Relaxed structures from a DFT study of interstitial Pt in SiO2 (P3221)

They can include metastable forms and reference structures, such as a clean host or a free molecule. Learned potentials proposed many of the starting structures, and made any amorphous part.

A periodic cell (O108PtSi54, charge -4), relaxed in r2SCAN:
163
Lattice="7.3794 -4.2605 -10.8317 0 8.521 -10.8317 7.3794 4.2605 10.8317" pbc="T T T"
O 8.644 5.333 -17.275
O 5.655 3.671 -16.837
Si 6.243 2.296 -16.227
O 7.712 2.528 -15.594
O 7.633 6.024 -15.014
Si 8.657 1.966 -14.405
Si 11.112 6.239 -14.392
Si 6.142 6.314 -14.446
O 8.077 0.595 -13.794
O 10.558 4.867 -13.751
O 5.539 4.998 -13.793
O 8.736 3.068 -13.231
O 11.197 7.346 -13.213
Si 7.282 -0.116 -12.579
Si 9.639 4.237 -12.581
Si 4.732 4.49 -12.41
O 3.273 5.204 -12.013
O 8.704 5.346 -11.907
O 6.325 0.916 -11.824
O 3.302 7.768 -11.789
O 8.189 7.9 -11.665
O 5.709 3.434 -11.565
O 8.345 -0.698 -11.514
O 10.625 3.607 -11.47
O 13.153 7.915 -11.504
O 5.376 5.808 -11.378
Si 3.905 6.446 -11.01
Si 6.25 2.179 -10.809
Si 8.586 6.573 -10.844
O 7.73 2.446 -10.195
O 10.089 6.828 -10.234
Pt 5.177 8.512 -9.93
O 7.717 -2.498 -9.693
O 12.57 6.075 -9.72
O 2.901 6.183 -9.683
O 5.28 1.73 -9.584
O 10.198 1.768 -9.643
O 7.611 6.2 -9.643
Si 11.1 6.312 -9.092
Si 6.271 -2.282 -9.025
Si 3.803 2.014 -9.018
Si 8.732 1.989 -9.013
Si 1.452 6.327 -9.047
Si 6.102 6.588 -9.017
O 5.545 5.053 -8.553
O 10.576 4.926 -8.465
O 8.188 0.621 -8.367
O 13.152 9.116 -8.351
O 0.965 4.943 -8.348
O 8.19 9.127 -8.193
O 3.291 9.261 -8.078
O 6.326 -1.143 -7.882
O 3.849 3.15 -7.874
O 8.782 3.127 -7.861
O 1.414 7.434 -7.864
O 11.227 7.394 -7.894
O 10.649 -0.954 -7.83
O 6.56 7.07 -7.467
Si 4.795 4.358 -7.331
Si 7.255 -0.003 -7.215
Si 9.745 4.27 -7.241
Si 12.152 8.528 -7.222
Si 2.301 8.535 -7.086
Si 7.301 8.418 -7.039
O 11.323 1.08 -6.633
O 6.314 1.161 -6.614
O 13.742 5.525 -6.637
O 11.194 9.684 -6.642
O 3.822 5.383 -6.533
O 8.854 5.383 -6.496
O 6.252 9.443 -6.381
O 10.79 3.635 -6.195
O 5.809 3.711 -6.222
O 3.182 -0.62 -6.103
O 0.693 3.651 -6.067
O 8.109 -0.633 -6.006
O 3.161 7.844 -5.891
O 8.357 7.946 -5.883
Si 11.258 2.215 -5.551
Si 3.733 -1.992 -5.463
Si 1.273 2.284 -5.45
Si 6.247 2.334 -5.502
Si 8.637 -2.006 -5.347
Si 3.741 6.45 -5.333
Si 8.764 6.493 -5.321
O 5.204 -1.745 -4.869
O 7.684 2.538 -4.801
O 12.667 2.522 -4.788
O 2.724 2.609 -4.835
O 10.104 -1.785 -4.714
O 10.208 6.661 -4.651
O 5.18 6.637 -4.639
O 10.205 1.849 -4.376
O 5.173 1.871 -4.389
O 10.105 10.296 -4.307
O 2.731 5.908 -4.187
O 7.691 5.975 -4.216
O 12.671 5.992 -4.231
O 5.203 10.25 -4.154
Si 8.762 2.016 -3.701
Si 3.736 2.062 -3.693
Si 8.638 10.515 -3.674
Si 13.62 1.953 -3.63
Si 6.25 6.177 -3.52
Si 11.258 6.298 -3.471
O 8.357 0.561 -3.143
O 3.151 0.67 -3.136
O 13.035 0.579 -3.016
O 8.113 9.14 -3.016
O 5.809 4.8 -2.801
O 10.79 4.876 -2.831
O 6.248 -0.931 -2.644
O 8.642 11.696 -2.577
O 3.823 3.127 -2.492
O 8.854 3.126 -2.526
O 13.741 2.986 -2.39
O 6.312 7.352 -2.41
O 11.319 7.433 -2.39
Si 7.301 0.091 -1.986
Si 2.301 -0.027 -1.936
Si 12.153 -0.019 -1.801
Si 9.748 4.241 -1.782
Si 7.257 8.512 -1.807
Si 4.795 4.151 -1.693
O 6.565 1.44 -1.557
O 3.846 5.358 -1.152
O 8.784 5.382 -1.161
O 1.416 1.069 -1.149
O 11.226 1.114 -1.129
O 6.333 9.657 -1.142
O 8.187 7.885 -0.655
O 10.58 3.583 -0.56
O 5.543 3.455 -0.472
Si 6.102 1.921 -0.008
Si 1.452 2.183 0.026
Si 3.801 6.491 -0.006
Si 8.733 6.519 -0.009
Si 6.272 10.793 0.002
Si 11.101 2.198 0.068
O 7.61 2.31 0.623
O 10.2 6.738 0.62
O 5.28 6.769 0.561
O 2.901 2.337 0.661
O 12.574 2.433 0.692
O 7.714 11.014 0.676
O 10.091 1.685 1.212
O 7.733 6.064 1.174
Si 8.586 1.936 1.821
Si 6.251 6.327 1.787
Si 3.894 2.07 1.993
O 5.367 2.702 2.353
O 10.624 4.9 2.449
O 5.717 5.072 2.548
O 6.319 7.596 2.795
O 8.704 3.16 2.888
Si 4.733 4.021 3.391
Si 7.28 8.625 3.55
Si 9.639 4.27 3.56
O 8.738 5.439 4.211
O 5.539 3.51 4.772
Si 6.143 2.194 5.425
O 7.633 2.485 5.996
O 7.709 5.982 6.568

A periodic cell (O48PtSi24, charge +3, net moment 1 μB), relaxed in HSE06:
73
Lattice="-4.9196 -8.521 0 -9.8392 0 0 0 0 -10.8317" pbc="T T T"
Si -13.336 -6.104 -10.756
Si -1.313 -2.219 -10.733
O -9.628 -1.742 -10.29
O -7.147 -6.029 -10.185
O -4.583 -1.821 -10.173
O -4.781 -7.005 -10.093
O -12.089 -5.882 -9.854
O -7.135 -2.364 -9.761
O -9.625 -6.781 -9.706
O -2.206 -2.478 -9.471
Si -6.147 -6.604 -9.086
Si -8.555 -2.206 -9.06
Si -3.703 -2.218 -8.883
Si -10.951 -6.512 -8.847
O -6.587 -8.013 -8.487
O -9.097 -3.589 -8.477
O -11.508 -7.91 -8.311
O -4.224 -3.571 -8.231
O -5.808 -5.532 -7.971
O -8.576 -1.041 -7.974
O -3.667 -1.033 -7.81
O -10.767 -5.43 -7.689
Si -7.546 -8.47 -7.24
Si -9.886 -4.185 -7.179
Si -7.587 -0.014 -7.207
Si -5.129 -4.315 -7.13
O -8.34 -7.183 -6.7
O -13.426 -7.387 -6.568
O -10.824 -3.039 -6.564
O -6.199 -3.308 -6.452
O -8.848 -4.698 -6.052
O -6.726 -0.754 -6.08
O -1.733 -0.564 -6.057
O -4.209 -4.913 -5.964
Si -8.396 -6.136 -5.478
Si -13.447 -6.286 -5.394
Si -6.205 -2.094 -5.375
Si -1.194 -1.934 -5.418
O -11.954 -5.999 -4.864
O -6.956 -6.026 -4.757
O -4.722 -1.854 -4.8
O -9.633 -1.585 -4.679
O -9.429 -6.649 -4.349
O -2.207 -2.501 -4.3
O -4.515 -6.827 -4.154
O -7.177 -2.373 -4.081
Si -10.901 -6.468 -3.765
Si -3.673 -2.321 -3.682
Si -5.998 -6.557 -3.593
Si -8.665 -2.137 -3.549
O -11.366 -7.922 -3.175
O -4.143 -3.693 -2.985
O -6.528 -7.949 -2.894
O -9.235 -3.413 -2.798
O -10.916 -5.464 -2.5
O -3.609 -1.186 -2.505
O -5.924 -5.526 -2.348
O -8.549 -0.894 -2.334
Si -12.11 -8.506 -1.933
Si -2.71 -0.044 -1.886
Si -10.074 -4.313 -1.771
Si -5.054 -4.287 -1.813
O -8.478 -7.467 -1.12
O -13.004 -7.319 -1.083
O -6.013 -3.2 -1.138
O -11.137 -3.373 -0.981
Pt -14.598 -8.426 -0.799
O -6.348 -0.663 -0.801
O -9.068 -4.931 -0.69
O -1.66 -0.783 -0.729
O -4.058 -4.824 -0.628
Si -8.596 -6.296 -0.003
Si -6.008 -2.047 -0.023

A periodic cell (O48PtSi24, charge +2), relaxed in HSE06:
73
Lattice="-4.9196 -8.521 0 -9.8392 0 0 0 0 -10.8317" pbc="T T T"
Si -6.162 -2.345 -10.796
Pt -10.556 -8.224 -10.563
O -11.74 -6.498 -10.292
O -4.779 -1.567 -10.247
O -6.923 -5.957 -10.126
O -9.557 -1.866 -10.088
O -2.279 -2.359 -9.807
O -9.38 -6.846 -9.674
O -4.444 -6.596 -9.56
O -7.136 -2.707 -9.609
Si -3.648 -2.081 -9.062
Si -5.93 -6.438 -8.935
Si -10.772 -6.278 -8.921
Si -8.454 -2.028 -8.932
O -10.62 -4.787 -8.45
O -4.231 -3.446 -8.473
O -8.028 -0.587 -8.363
O -6.452 -7.832 -8.334
O -3.584 -0.896 -7.999
O -11.156 -7.29 -7.771
O -5.946 -5.301 -7.808
O -8.894 -2.987 -7.74
Si -7.509 -8.38 -7.238
Si -12.341 -8.23 -7.159
Si -5.053 -4.098 -7.224
Si -10.034 -3.954 -7.168
O -8.407 -7.188 -6.655
O -13.455 -7.219 -6.619
O -11.256 -3.09 -6.595
O -5.997 -2.966 -6.606
O -4.066 -4.687 -6.093
O -9.411 -4.898 -6.039
O -6.802 -0.578 -5.969
O -1.81 -0.572 -6.035
Si -8.739 -6.222 -5.408
Si -3.736 -6.125 -5.436
Si -6.205 -1.952 -5.376
Si -1.365 -1.983 -5.41
O -9.692 -1.888 -4.864
O -12.213 -5.992 -4.592
O -7.393 -5.863 -4.598
O -4.806 -1.671 -4.633
O -4.891 -6.671 -4.476
O -9.774 -6.922 -4.382
O -7.227 -2.592 -4.304
O -2.318 -2.442 -4.209
Si -6.26 -6.531 -3.672
Si -8.709 -2.425 -3.717
Si -11.138 -6.633 -3.586
Si -3.766 -2.246 -3.551
O -6.718 -7.994 -3.163
O -9.203 -3.808 -3.062
O -11.701 -8.03 -2.964
O -4.258 -3.678 -2.995
O -8.679 -1.336 -2.508
O -5.96 -5.625 -2.361
O -10.888 -5.653 -2.32
O -3.624 -1.203 -2.314
Si -7.731 -0.226 -1.905
Si -2.523 -0.105 -1.878
Si -4.942 -4.512 -1.82
Si -9.993 -4.419 -1.801
O -8.229 -7.447 -1.088
O -10.895 -3.316 -1.062
O -13.462 -7.724 -0.985
O -5.86 -3.533 -0.921
O -1.448 -0.727 -0.857
O -3.803 -5.128 -0.842
O -6.741 -1.009 -0.778
O -8.938 -4.947 -0.675
Si -13.348 -6.459 -0.011
Si -8.29 -6.251 -0.038
Si -10.944 -2.07 -0.044

A periodic cell (O48PtSi24, charge +1, net moment 1 μB), relaxed in HSE06:
73
Lattice="-4.9196 -8.521 0 -9.8392 0 0 0 0 -10.8317" pbc="T T T"
O -11.924 -5.954 -10.163
O -7.079 -5.957 -10.241
O -9.51 -2.029 -10.185
O -4.583 -1.758 -10.211
Pt -14.316 -8.519 -9.917
O -4.594 -6.486 -9.66
O -7.001 -2.59 -9.707
O -9.502 -6.767 -9.648
O -2.157 -2.581 -9.638
Si -10.948 -6.518 -8.993
Si -6.131 -6.337 -9.016
Si -8.415 -2.441 -8.989
Si -3.606 -2.229 -9.017
O -11.511 -7.906 -8.397
O -6.563 -7.736 -8.354
O -8.922 -3.79 -8.317
O -4.143 -3.563 -8.31
O -6.089 -5.226 -7.88
O -8.401 -1.24 -7.886
O -3.478 -1.049 -7.937
O -10.886 -5.426 -7.813
Si -7.488 -8.454 -7.228
Si -9.941 -4.303 -7.157
Si -5.085 -4.187 -7.165
Si -7.524 -0.015 -7.238
O -13.449 -7.42 -6.659
O -8.444 -7.355 -6.562
O -10.832 -3.077 -6.625
O -6.017 -3.07 -6.494
O -4.169 -4.925 -6.071
O -1.611 -0.59 -6.116
O -6.62 -0.579 -6.04
O -9.074 -4.894 -5.941
Si -13.48 -6.32 -5.464
Si -10.948 -1.97 -5.453
Si -8.527 -6.29 -5.355
Si -6.081 -1.933 -5.355
O -11.999 -6.12 -4.863
O -9.518 -1.717 -4.761
O -4.604 -1.669 -4.783
O -7.081 -6.05 -4.699
O -4.613 -6.82 -4.28
O -2.148 -2.48 -4.332
O -9.539 -6.852 -4.236
O -7.064 -2.407 -4.169
Si -11.018 -6.581 -3.671
Si -3.591 -2.243 -3.67
Si -6.037 -6.558 -3.582
Si -8.548 -2.214 -3.574
O -4.139 -3.643 -3.095
O -11.554 -7.928 -2.972
O -9.068 -3.615 -2.971
O -6.537 -7.934 -2.911
O -10.956 -5.429 -2.545
O -3.507 -1.19 -2.453
O -5.914 -5.444 -2.417
O -8.529 -1.116 -2.377
Si -10.002 -4.329 -1.876
Si -5.015 -4.227 -1.881
Si -12.455 -8.516 -1.786
Si -2.569 -0.071 -1.795
O -10.983 -3.262 -1.173
O -5.953 -3.096 -1.226
O -8.417 -7.48 -1.102
O -13.349 -7.308 -1.126
O -9.078 -4.967 -0.724
O -4.004 -4.747 -0.718
O -1.642 -0.766 -0.656
O -6.601 -0.626 -0.629
Si -8.535 -6.3 -0.02
Si -13.345 -6.094 -0.037
Si -11.04 -2.174 -0.017
Si -6.026 -2.013 -0.04

A periodic cell (O48PtSi24), relaxed in HSE06:
73
Lattice="-4.9196 -8.521 0 -9.8392 0 0 0 0 -10.8317" pbc="T T T"
Si -1.195 -2.069 -10.805
O -11.914 -6.061 -10.225
O -7.021 -6.022 -10.241
O -4.625 -1.772 -10.205
O -9.555 -1.73 -10.109
Pt -14.314 -8.209 -9.821
O -7.087 -2.556 -9.787
O -9.469 -6.748 -9.642
O -2.177 -2.506 -9.618
O -4.518 -6.272 -9.368
Si -10.952 -6.552 -9.036
Si -6.125 -6.392 -8.954
Si -8.454 -2.334 -9
Si -3.655 -2.251 -9.009
O -9.072 -3.707 -8.466
O -11.426 -7.947 -8.374
O -6.719 -7.731 -8.268
O -4.189 -3.605 -8.34
O -10.918 -5.438 -7.86
O -3.579 -1.105 -7.883
O -6.211 -5.248 -7.816
O -8.282 -1.323 -7.759
Si -7.6 -8.501 -7.172
Si -9.975 -4.291 -7.249
Si -5.128 -4.235 -7.189
Si -7.445 -0.037 -7.214
O -13.351 -7.441 -6.607
O -10.881 -3.123 -6.615
O -8.571 -7.436 -6.472
O -6.01 -3.079 -6.516
O -4.181 -4.954 -6.098
O -9.001 -4.869 -6.105
O -1.701 -0.65 -6.079
O -6.52 -0.57 -6.005
Si -13.457 -6.317 -5.45
Si -8.517 -6.234 -5.405
Si -10.983 -2.018 -5.441
Si -6.057 -1.968 -5.36
O -12.011 -6.046 -4.789
O -7.039 -6.041 -4.806
O -4.584 -1.792 -4.752
O -9.536 -1.749 -4.792
O -4.617 -6.843 -4.301
O -2.128 -2.546 -4.277
O -9.496 -6.633 -4.204
O -7.079 -2.462 -4.216
Si -6.053 -6.559 -3.636
Si -10.988 -6.521 -3.632
Si -3.578 -2.32 -3.617
Si -8.549 -2.222 -3.607
O -11.371 -7.989 -3.083
O -6.604 -7.926 -2.981
O -4.071 -3.711 -2.984
O -9.089 -3.592 -2.955
O -10.947 -5.411 -2.458
O -5.966 -5.44 -2.483
O -3.529 -1.199 -2.46
O -8.473 -1.076 -2.474
Si -12.363 -8.487 -1.908
Si -9.97 -4.313 -1.815
Si -5.013 -4.323 -1.821
Si -2.605 -0.051 -1.829
O -13.139 -7.161 -1.45
O -5.94 -3.142 -1.226
O -8.446 -7.461 -1.129
O -10.882 -3.226 -1.053
O -8.988 -4.948 -0.713
O -1.679 -0.733 -0.698
O -6.576 -0.639 -0.717
O -4.125 -4.94 -0.638
Si -6.05 -2.021 -0.081
Si -13.384 -6.343 -0.037
Si -8.489 -6.303 -0.01

A periodic cell (O48PtSi24, charge -1, net moment 1 μB), relaxed in HSE06:
73
Lattice="-4.9196 -8.521 0 -9.8392 0 0 0 0 -10.8317" pbc="T T T"
Si -8.451 -6.301 -10.755
Si -1.385 -2.356 -10.812
Pt -14.368 -8.228 -10.662
O -11.919 -5.941 -10.18
O -7.011 -6.015 -10.108
O -9.822 -2.051 -10.07
O -4.75 -1.712 -10.136
O -7.232 -2.45 -9.854
O -2.425 -2.806 -9.687
O -9.49 -6.753 -9.612
O -4.429 -6.238 -9.285
Si -10.979 -6.493 -9.026
Si -8.597 -2.307 -9.04
Si -3.78 -2.287 -8.992
Si -5.976 -6.436 -8.933
O -11.507 -7.879 -8.381
O -6.392 -7.916 -8.384
O -8.93 -3.696 -8.3
O -4.45 -3.501 -8.208
O -3.44 -1.104 -7.959
O -8.485 -1.154 -7.918
O -10.856 -5.418 -7.812
O -6.221 -5.419 -7.679
Si -7.53 -0.024 -7.267
Si -2.487 -0.001 -7.295
Si -9.909 -4.296 -7.168
Si -5.235 -4.31 -7.067
O -8.314 -7.328 -6.73
O -10.837 -3.13 -6.552
O -13.38 -7.461 -6.532
O -6.195 -3.285 -6.288
O -6.574 -0.7 -6.157
O -4.15 -4.951 -6.054
O -1.658 -0.649 -6.072
O -8.993 -4.896 -5.987
Si -8.438 -6.322 -5.485
Si -13.437 -6.316 -5.4
Si -10.965 -2.009 -5.401
Si -6.12 -1.998 -5.333
O -11.97 -6.06 -4.789
O -4.599 -1.814 -4.846
O -7.046 -6.122 -4.714
O -9.537 -1.73 -4.721
O -9.496 -6.98 -4.488
O -2.149 -2.506 -4.259
O -4.592 -6.813 -4.232
O -7.072 -2.288 -4.076
Si -10.879 -6.646 -3.742
Si -3.621 -2.261 -3.648
Si -6.023 -6.562 -3.545
Si -8.546 -2.051 -3.487
O -11.329 -8.065 -3.148
O -4.108 -3.622 -2.953
O -6.509 -7.932 -2.84
O -10.548 -5.493 -2.677
O -8.999 -3.399 -2.75
O -3.598 -1.065 -2.571
O -5.971 -5.379 -2.459
O -8.54 -0.818 -2.454
Si -12.35 -8.282 -1.877
Si -9.884 -4.347 -1.805
Si -5.038 -4.248 -1.777
Si -2.606 -0.08 -1.781
O -12.733 -6.744 -1.613
O -5.99 -3.066 -1.219
O -11.043 -3.47 -1.109
O -8.372 -7.467 -1.036
O -6.532 -0.528 -0.754
O -8.94 -4.95 -0.65
O -1.842 -0.985 -0.685
O -4.169 -4.83 -0.579
Si -13.38 -6.287 -0.076
Si -6.138 -1.929 -0.09

A periodic cell (O48PtSi24, charge -2), relaxed in HSE06:
73
Lattice="-4.9196 -8.521 0 -9.8392 0 0 0 0 -10.8317" pbc="T T T"
Si -8.619 -6.219 -10.777
Si -6.11 -1.943 -10.747
O -7.1 -6.093 -10.257
O -12.008 -6.025 -10.082
O -9.59 -1.631 -10.13
O -4.675 -1.645 -10.056
O -4.621 -6.867 -9.795
O -2.129 -2.352 -9.811
O -7.141 -2.462 -9.601
O -9.529 -6.699 -9.533
Si -6.033 -6.526 -9.123
Si -3.526 -2.19 -9.066
Si -8.601 -2.178 -8.997
Si -11.017 -6.509 -8.933
O -3.927 -3.637 -8.464
O -9.175 -3.546 -8.365
O -6.555 -7.825 -8.336
O -11.48 -7.889 -8.248
O -5.902 -5.319 -8.067
O -11.014 -5.357 -7.811
O -8.514 -1.066 -7.832
O -3.426 -1.132 -7.843
Si -4.971 -4.202 -7.376
Si -7.466 -8.485 -7.183
Si -10.085 -4.195 -7.204
Si -7.542 0 -7.127
O -5.88 -2.99 -6.877
O -13.376 -7.352 -6.502
O -8.44 -7.376 -6.536
O -11.069 -3.112 -6.542
O -9.108 -4.87 -6.13
O -4.184 -4.855 -6.127
O -6.665 -0.683 -5.975
O -1.597 -0.567 -6.032
Si -6.193 -2.169 -5.505
Si -8.581 -6.203 -5.426
Si -3.657 -6.189 -5.392
Si -10.969 -1.979 -5.377
O -9.467 -1.915 -4.891
O -7.131 -5.907 -4.8
O -7.313 -3 -4.759
O -4.747 -1.949 -4.803
O -12.07 -5.878 -4.725
O -9.608 -6.684 -4.295
O -4.719 -6.649 -4.268
O -2.215 -2.361 -4.229
Si -11.053 -6.46 -3.587
Si -6.159 -6.37 -3.608
Si -8.392 -2.328 -3.584
Si -3.705 -2.216 -3.621
O -11.55 -7.832 -3.023
O -6.845 -7.678 -2.958
O -8.929 -3.785 -2.947
O -7.061 -1.643 -2.853
O -4.083 -3.57 -2.842
O -3.722 -0.999 -2.557
O -10.916 -5.358 -2.425
O -6.01 -5.283 -2.436
Pt -9.7 -0.872 -2.32
Si -7.543 -0.245 -1.973
Si -7.755 -8.4 -1.836
Si -9.961 -4.224 -1.806
Si -5.025 -4.228 -1.711
O -13.126 -7.316 -1.243
O -10.99 -3.151 -1.164
O -8.703 -7.316 -1.128
O -5.925 -3.183 -0.918
O -1.91 -0.527 -0.682
O -4.085 -4.922 -0.616
O -6.641 -0.61 -0.591
O -9.126 -4.821 -0.535
Si -1.092 -1.863 -0.171
Si -13.371 -6.332 -0.06

A periodic cell (O48PtSi24, charge +4), relaxed in HSE06:
73
Lattice="-4.9196 -8.521 0 -9.8392 0 0 0 0 -10.8317" pbc="T T T"
Si -13.367 -6.132 -10.744
Si -1.377 -2.243 -10.744
O -9.663 -1.643 -10.322
O -7.133 -6.047 -10.178
O -4.57 -1.779 -10.158
O -4.785 -7.081 -10.071
O -12.084 -5.954 -9.893
O -7.15 -2.286 -9.808
O -9.606 -6.802 -9.705
O -2.216 -2.474 -9.455
Si -6.171 -6.633 -9.054
Si -8.516 -2.153 -9.032
Si -10.934 -6.528 -8.856
Si -3.722 -2.211 -8.857
O -6.604 -8.047 -8.474
O -9.152 -3.522 -8.544
O -11.474 -7.913 -8.279
O -4.258 -3.577 -8.253
O -5.799 -5.556 -7.959
O -8.578 -0.99 -7.968
O -3.677 -1.054 -7.762
O -10.777 -5.398 -7.741
Si -12.491 -8.503 -7.176
Si -7.558 -8.479 -7.211
Si -9.9 -4.164 -7.213
Si -5.142 -4.314 -7.13
O -8.347 -7.177 -6.706
O -13.415 -7.353 -6.557
O -10.816 -3.016 -6.58
O -6.218 -3.305 -6.458
O -8.833 -4.688 -6.115
O -6.741 -0.761 -6.058
O -4.216 -4.88 -5.957
O -1.737 -0.55 -6.024
Si -8.399 -6.119 -5.494
Si -13.44 -6.244 -5.391
Si -6.204 -2.1 -5.367
Si -1.192 -1.932 -5.415
O -11.942 -5.945 -4.881
O -6.964 -6.031 -4.758
O -4.722 -1.863 -4.791
O -9.626 -1.599 -4.667
O -9.438 -6.615 -4.357
O -2.198 -2.523 -4.305
O -4.493 -6.785 -4.142
O -7.168 -2.383 -4.058
Si -10.914 -6.456 -3.782
Si -3.66 -2.332 -3.688
Si -5.981 -6.522 -3.598
Si -8.672 -2.202 -3.559
O -11.426 -7.923 -3.237
O -4.119 -3.687 -2.956
O -6.449 -7.927 -2.854
O -9.251 -3.475 -2.821
O -10.938 -5.508 -2.472
O -3.571 -1.172 -2.526
O -5.953 -5.484 -2.361
O -8.546 -0.979 -2.275
Si -7.183 -0.019 -1.984
Si -2.69 -0.016 -1.92
Si -10.074 -4.36 -1.769
Si -5.06 -4.275 -1.809
O -8.458 -7.464 -1.131
O -13.096 -7.387 -1.104
O -5.993 -3.168 -1.129
O -11.121 -3.397 -0.966
O -6.305 -0.615 -0.834
O -9.06 -4.94 -0.681
O -1.636 -0.788 -0.739
Pt -9.608 -0.052 -0.692
O -4.085 -4.859 -0.618
Si -8.583 -6.306 0.001
Si -5.977 -1.999 -0.04

A periodic cell (O48PtSi24, charge -4), relaxed in HSE06:
73
Lattice="-4.9196 -8.521 0 -9.8392 0 0 0 0 -10.8317" pbc="T T T"
Si -13.397 -6.396 -10.75
Si -1.225 -1.989 -10.813
O -7.172 -6.325 -10.24
O -9.581 -1.712 -10.234
O -11.939 -6.31 -10.09
Pt -4.76 -0.01 -9.879
O -7.006 -2.109 -9.767
O -4.659 -6.819 -9.632
O -2.242 -2.256 -9.62
Si -8.471 -2.103 -9.115
Si -6.146 -6.567 -9.049
Si -3.738 -1.867 -9.007
Si -10.821 -6.452 -8.84
O -4.375 -3.35 -8.573
O -9.314 -5.868 -8.466
O -8.881 -3.466 -8.413
O -6.531 -7.87 -8.181
O -6.059 -5.302 -8.036
O -11.378 -5.116 -7.951
O -8.481 -0.899 -8.013
O -11.345 -7.705 -7.875
Si -9.889 -4.477 -7.531
O -3.298 -1.324 -7.476
Si -5.154 -4.119 -7.424
Si -12.517 -8.442 -7.111
Si -2.427 -0.074 -6.996
O -10.663 -3.152 -6.746
O -6.155 -3.138 -6.607
O -13.51 -7.331 -6.496
O -4.135 -4.734 -6.328
O -8.249 -7.523 -6.216
O -9.098 -4.974 -6.119
O -6.942 -0.755 -5.883
O -1.367 -0.681 -5.937
Si -3.657 -6.04 -5.538
Si -10.946 -2.228 -5.516
Si -6.248 -2.11 -5.373
Si -8.564 -6.235 -5.313
O -12.043 -5.802 -4.88
O -4.789 -1.8 -4.793
O -2.343 -2.74 -4.586
O -9.644 -2.145 -4.579
O -7.234 -5.837 -4.492
O -4.679 -6.362 -4.365
O -9.695 -6.728 -4.255
O -7.143 -2.719 -4.175
Si -11.156 -6.415 -3.678
Si -3.652 -2.305 -3.747
Si -6.028 -6.284 -3.493
Si -8.57 -2.486 -3.46
O -11.866 -7.765 -3.175
O -6.268 -7.819 -3.03
O -4.204 -3.542 -2.918
O -3.289 -1.012 -2.871
O -9.014 -3.811 -2.679
O -8.55 -1.205 -2.49
O -11.059 -5.39 -2.443
O -5.834 -5.303 -2.29
Si -7.354 -8.473 -2.027
Si -7.56 -0.069 -1.919
Si -10.054 -4.43 -1.605
O -8.275 -7.268 -1.529
Si -5.003 -4.015 -1.5
O -6.351 -0.772 -1.181
O -13.352 -7.611 -1.005
O -6.47 -3.353 -1.042
O -10.961 -3.248 -0.997
O -1.635 -0.691 -0.843
O -4.018 -5.061 -0.639
O -4.381 -2.637 -0.576
O -9.299 -5.217 -0.455
Si -5.87 -2.016 -0.182
Si -8.684 -6.702 0

A periodic cell (O48PtSi24, charge -3, net moment 1 μB), relaxed in HSE06:
73
Lattice="-4.9196 -8.521 0 -9.8392 0 0 0 0 -10.8317" pbc="T T T"
Si -13.403 -6.357 -10.754
Si -10.983 -2.031 -10.827
O -9.494 -1.721 -10.273
O -7.161 -6.396 -10.219
O -11.948 -6.21 -10.043
O -6.937 -2.172 -9.797
Pt -4.776 -0.063 -9.803
O -4.619 -6.823 -9.62
O -2.167 -2.228 -9.62
Si -8.418 -2.134 -9.139
Si -6.104 -6.554 -9.038
Si -3.61 -1.815 -8.946
Si -11.1 -6.218 -8.651
O -9.542 -5.818 -8.544
O -8.841 -3.508 -8.47
O -4.343 -3.253 -8.55
O -6.445 -7.818 -8.103
O -6.054 -5.212 -8.139
O -8.42 -0.938 -8.042
O -11.428 -7.633 -7.911
O -11.503 -4.938 -7.731
Si -9.892 -4.378 -7.501
Si -5.16 -4.061 -7.45
O -3.172 -1.296 -7.431
Si -12.55 -8.44 -7.106
Si -2.353 -0.02 -6.929
O -10.509 -2.982 -6.759
O -6.187 -3.114 -6.623
O -13.558 -7.336 -6.521
O -4.172 -4.736 -6.366
O -8.239 -7.469 -6.235
O -9.093 -4.96 -6.152
O -6.926 -0.718 -5.895
O -1.336 -0.612 -5.827
Si -3.697 -6.034 -5.565
Si -10.934 -2.179 -5.476
Si -6.28 -2.101 -5.376
Si -8.574 -6.207 -5.306
O -12.079 -5.824 -4.906
O -4.819 -1.819 -4.791
O -2.383 -2.789 -4.686
O -4.721 -6.347 -4.402
O -7.271 -5.806 -4.446
O -9.714 -2.158 -4.443
O -9.724 -6.717 -4.285
O -7.188 -2.707 -4.192
Si -3.658 -2.361 -3.794
Si -11.187 -6.425 -3.706
Si -6.045 -6.313 -3.501
Si -8.578 -2.514 -3.394
O -11.868 -7.793 -3.2
O -6.256 -7.869 -3.102
O -4.202 -3.587 -2.937
O -3.256 -1.106 -2.888
O -8.997 -3.853 -2.619
O -11.09 -5.406 -2.467
O -8.535 -1.228 -2.422
O -5.803 -5.402 -2.249
Si -2.369 -0.049 -2.087
Si -7.566 -0.049 -1.926
Si -10.045 -4.525 -1.589
O -8.214 -7.392 -1.543
Si -5.022 -4.051 -1.545
O -6.536 -3.345 -1.243
O -6.356 -0.714 -1.133
O -13.305 -7.552 -1.009
O -10.924 -3.367 -0.896
O -1.539 -0.781 -0.922
O -4.028 -5.016 -0.607
O -4.478 -2.659 -0.553
O -9.317 -5.406 -0.487
Si -5.981 -2.085 -0.317
Si -8.611 -6.842 -0.036
